Computed properties of BePbPSb (Cc)

This crystal was built from BeSnPAs (Cc) by replacing As by Bi, then replacing Bi by Sb, then replacing Sn by Pb.

Structure relaxed by r2SCAN in our DFT code. Relaxed separately: the hybrid HSE06 (our DFT code), PBEsol (our DFT code) and the machine-learned potential PET-MAD-S 1.6.

Computing times, on virtual CPUs of a shared AMD EPYC server
Method | k-points | One run
r2SCAN (our DFT code) | 7×7×6 | 2.5 min on 1 CPU
PBEsol (our DFT code) | 7×7×6 | 90 s on 1 CPU
SCAN (VASP) | 7×7×6 | not given
HSE06 (our DFT code) | 7×7×6 | 83 s on 8 CPUs
HISS (our DFT code) | 7×7×6 | 82 s on 8 CPUs
PET-MAD-S 1.6 | n/a | under 1 s on 1 CPU
One run is the wall time to compute the 8-atom cell from scratch, at fixed geometry with those k-points, plus any analysis of its bands, orbitals and charges, which differs between methods.

The formation energy's elemental references include orthorhombic P. HSE06 tends to make a metal's bands too wide and its moments too large, so a GGA is often nearer to measurement. The density of states is a broadened average over interpolated bands, and can be 20% or more from the value at the Fermi level itself.

Property | r2SCAN | HSE06 | PBEsol | PET-MAD-S 1.6
Formation energy (eV/atom) | −0.009 | 0.012 | 0.077 | −0.005
Volume per atom (Å³) | 24.77 | 24.44 | 24.19 | 24.74
Bulk modulus (GPa) | 57 | 59 | 57 | 56
Density of states at E_F (states/eV per atom) | 0.08 | 0.03 | 0.12 | n/a
Shear modulus (GPa) | 35 | 38 | 30 | 31
Debye temperature from elasticity (K) | 269 | 280 | 249 | 255
Highest phonon at Γ (cm⁻¹) | n/a | 586 | 608 | 574

It has no band gap in r2SCAN, and the states at the Fermi level are mainly Sb p and P p. It has none in HSE06 either.

At 0 K, PBEsol finds no imaginary vibration at the zone centre.

The crystal is monoclinic (Cc). Its primitive cell in JSON:
{"lattice_angstrom": [[-4.1314, -4.1358, -0.0201], [-4.1314, 4.1358, -0.0201], [4.0711, 0.0, -5.7791]], "species": ["Be", "Be", "P", "P", "Sb", "Sb", "Pb", "Pb"], "fractional": [[0.9146, 0.1101, 0.9985], [0.1101, 0.9146, 0.4985], [0.1769, 0.9922, 0.2466], [0.9922, 0.1769, 0.7466], [0.4929, 0.8147, 0.7529], [0.8147, 0.4929, 0.2529], [0.6101, 0.3379, 0.5019], [0.3379, 0.6101, 0.0019]]}